Relaxed structures: Mo2Re

Films of Mo2Re with (001) faces were cut to different thicknesses. Each has the bulk's composition, and bare surfaces. Indices refer to the conventional cell of the ordered crystal (Fmmm). On the cubic axes of the simpler crystal in which Mo and Re aren't told apart, (001) is of the type {110}. The in-plane lattice was held at the bulk's, and all atoms relaxed.

The (001) surface of Mo2Re (Fmmm), 6.6 Å film, relaxed in PBEsol (VASP):
3
Lattice="2.696 -0.0035 0 -0.9068 2.5389 0 0 0 17.3943" pbc="T T F"
Mo 0.895 1.268 6.575
Re 0 0 8.697
Mo 0.895 1.268 10.819

The (001) surface of Mo2Re (Fmmm), 13.2 Å film, relaxed in PBEsol (VASP):
6
Lattice="2.696 -0.0035 0 -0.9068 2.5389 0 0 0 24.0134" pbc="T T F"
Mo 0.895 1.268 6.572
Re 0 0 8.682
Mo 0.895 1.268 10.894
Mo 0 0 13.119
Re 0.895 1.268 15.331
Mo 0 0 17.442

The (001) surface of Mo2Re (Fmmm), 19.9 Å film, relaxed in PBEsol (VASP):
9
Lattice="2.696 -0.0035 0 -0.9068 2.5389 0 0 0 30.6325" pbc="T T F"
Mo 0.895 1.268 6.576
Re 0 0 8.679
Mo 0.895 1.268 10.892
Mo 0 0 13.118
Re 0.895 1.268 15.316
Mo 0 0 17.515
Mo 0.895 1.268 19.741
Re 0 0 21.954
Mo 0.895 1.268 24.057
